Relaxed structures: Sc2LaAlO6

In Sc2LaAlO6, every La atom was replaced by Ga, Y, Lu or Bi. Each began in the structure of Sc2LaAlO6, and the atoms and the lattice relaxed within its symmetry.

Sc2LuAlO6 (R3), held on the lattice of Sc2LaAlO6, relaxed in PBE (VASP):
{"group": "R3", "cell": {"a": 5.425, "c": 14.447}, "sites": [["Al", "3a", 0, 0, 0.652], ["Lu", "3a", 0, 0, 0.1408], ["O", "9b", 0.0051, 0.3633, 0.9192], ["O", "9b", 0.0524, 0.6724, 0.4116], ["Sc", "3a", 0, 0, 0.3543], ["Sc", "3a", 0, 0, 0.8603]]}
